IrPdGe4 (P4/mmm)

This crystal was derived from IrCoGe4 (C2/m) by replacing Co by Ni, then replacing Ni by Pd.

Structure relaxed by r2SCAN in our DFT code. Relaxed separately: the hybrid HSE06 (our DFT code), PBEsol (our DFT code) and the machine-learned potential MACE-MPA-0.

Computing times, on virtual CPUs of a shared AMD EPYC server
Method | k-points | One run
r2SCAN (our DFT code) | 9×9×6 | 44 s on 1 CPU
PBEsol (our DFT code) | 9×9×6 | 26 s on 1 CPU
SCAN (VASP) | 9×9×6 | not given
HSE06 (our DFT code) | 7×7×5 | 38 s on 4 CPUs
MACE-MPA-0 | n/a | under 1 s on 1 CPU
PBEsol+DMFT (w2dynamics) | 10×10×8 | not given
One run is the wall time to compute the 6-atom cell from scratch, at fixed geometry with those k-points, plus any analysis of its bands, orbitals and charges, which differs between methods. DMFT's k-points and times are for primitive cells, which can have fewer atoms, and one run covers its bands and all the iterations of its loop.

HSE06 tends to make a metal's bands too wide and its moments too large, so a GGA is often nearer to measurement. The density of states is a broadened average over interpolated bands, and can be 20% or more from the value at the Fermi level itself.

Property | r2SCAN | HSE06 | PBEsol | MACE-MPA-0
Formation energy (eV/atom) | −0.181 | −0.287 | −0.264 | −0.217
Volume per atom (Å³) | 17.54 | 17.43 | 17.38 | 18.10
Bulk modulus (GPa) | n/a | n/a | 134 | 115
Density of states at E_F (states/eV per atom) | 0.28 | 0.20 | 0.30 | n/a
Highest phonon at Γ (cm⁻¹) | 217 | 217 | 222 | 191

It has no band gap in r2SCAN. It has none in HSE06 either. MS0 in the program VASP has no result, as its relaxation didn't settle in 14 steps. Dynamical mean-field theory (PBEsol+DMFT in w2dynamics; U = 5.1 eV and J = 0.7 eV on Pd d) describes the paramagnet at 600 K. Such results depend on U and J. The paramagnet is a Fermi liquid. It has a mass enhancement of 1.0 and no large unscreened d moment.

At 0 K, r2SCAN finds no imaginary vibration at the zone centre.

The crystal is tetragonal, P4/mmm (No. 123), with a = 4.244 Å, c = 5.843 Å. Its sites are Pd 1a (0, 0, 0); Ge 4i (0, 1/2, 0.254); Ir 1d (1/2, 1/2, 1/2).